In2Ga4As3Sb3 (P31m)

The starting structure is that of GaSb (P6_3mc), with 1/2 of the Sb replaced by As and 1/3 of the Ga replaced by In in one ordered arrangement.

r2SCAN: meta-GGA DFT (our DFT code), gave the structure
HSE06: hybrid DFT (our DFT code), at the r2SCAN geometry
PBEsol: plane-wave DFT (our DFT code), relaxed for itself
HISS+SOC: hybrid DFT (our DFT code), at the r2SCAN geometry

Computing times, on virtual CPUs of a shared AMD EPYC server
Method | k-points | One run
r2SCAN (our DFT code) | 4×4×4 | 68 s on 1 CPU
r2SCAN (VASP) | 4×4×4 | not given
PBEsol (our DFT code) | 4×4×4 | 35 s on 1 CPU
r2SCAN+SOC (our DFT code) | 4×4×4 | 71 s on 2 CPUs
HSE06 (our DFT code) | 2×2×2 | 55 s on 1 CPU
HISS+SOC (our DFT code) | 2×2×2 | 1.7 min on 4 CPUs
One run is the wall time to compute the 12-atom cell from scratch, at fixed geometry with those k-points, plus any analysis of its bands, orbitals and charges, which differs between methods.

The hardness isn't simulated, but is estimated as 0.151 times the shear modulus, by Teter's empirical rule. In tests on known covalent crystals, that was typically within 20% of the measured hardness, and at times 50% off. It leaves out the hardening of real samples by alloying, dopants and other defects. HISS is a doubly range-separated hybrid on PBE, with exact exchange only at middle range.

The crystal is trigonal, P31m (No. 157), with a = 7.383 Å, c = 7.026 Å. Its sites are Ga 3c (0, 0.3273, 0.015), 1a (0, 0, 0.484); As 3c (0, 0.3162, 0.366); In 2b (1/3, 2/3, 0.488); Sb 2b (1/3, 2/3, 0.891), 1a (0, 0, 0.866). In has 3 As at 2.67 and 1 Sb at 2.83 Å.

At 0 K, PBEsol finds no imaginary vibration at the zone centre.

Property | Method and value
Band gap (eV) | r2SCAN gives 0.00, HSE06 gives 0.31, PBEsol gives 0.00, HISS+SOC gives 0.33
Formation energy (eV/atom) | r2SCAN gives −0.306, PBEsol gives −0.164
Volume per atom (Å³) | r2SCAN gives 27.64, PBEsol gives 27.35
Bulk modulus (GPa) | PBEsol gives 55
Vickers hardness estimate (GPa) | PBEsol gives 4.5
Shear modulus (GPa) | PBEsol gives 30
Debye temperature from elasticity (K) | PBEsol gives 254
Highest TO phonon at Γ (cm⁻¹) | PBEsol gives 242

It has no band gap in r2SCAN.